Crystal record: InGaPBi (P2221)

InGaPBi was modelled from InGaPAs (P2221; itself made from GaAs by substitution) by replacing As by Bi.

The geometry is from r2SCAN (VASP, 450 eV cutoff) under symmetry constraints. Values from PBEsol (VASP), the machine-learned potential PET-OMAD-S and LDA (GPAW) follow a separate relaxation.

Computing times, on virtual CPUs of a shared Intel Xeon server
Method | k-points | One run
r2SCAN (VASP) | 7×7×7 | not given
PBEsol (VASP) | 7×7×7 | not given
LDA (GPAW) | 7×7×7 | 2.8 min on 4 CPUs
SCAN (VASP) | 7×7×7 | not given
HSE06 (VASP) | 6×6×6 | not given
PET-OMAD-S | n/a | under 1 s on 1 CPU
One run is the wall time to compute the 8-atom cell from scratch, at fixed geometry with those k-points, plus any analysis of its bands, orbitals and charges, which differs between methods. HSE06 (VASP) takes its exact exchange from every second k-point along each axis.

The formation energy's elemental references include orthorhombic P. The density of states is a broadened average over interpolated bands, and can be 20% or more from the value at the Fermi level itself.

Method | Formation energy (eV/atom) | Volume per atom (Å³) | Bulk modulus (GPa) | Density of states at E_F (states/eV per atom)
r2SCAN | −0.127 | 28.51 | n/a | 0.03
PBEsol | −0.016 | 28.17 | n/a | 0.08
PET-OMAD-S | −0.032 | 28.11 | 50 | n/a
LDA | −0.040 | 27.34 | n/a | 0.06

It has no band gap in r2SCAN.

At 0 K, PET-OMAD-S finds no imaginary vibration in a supercell of 64 atoms.

The crystal is orthorhombic, P2221 (No. 17), with a = 6.115 Å, b = 6.155 Å, c = 6.059 Å. Its sites are P 2a (0.730, 0, 0); Ga 2d (1/2, 0.214, 3/4); Bi 2b (0.270, 1/2, 0); In 2c (0, 0.220, 1/4).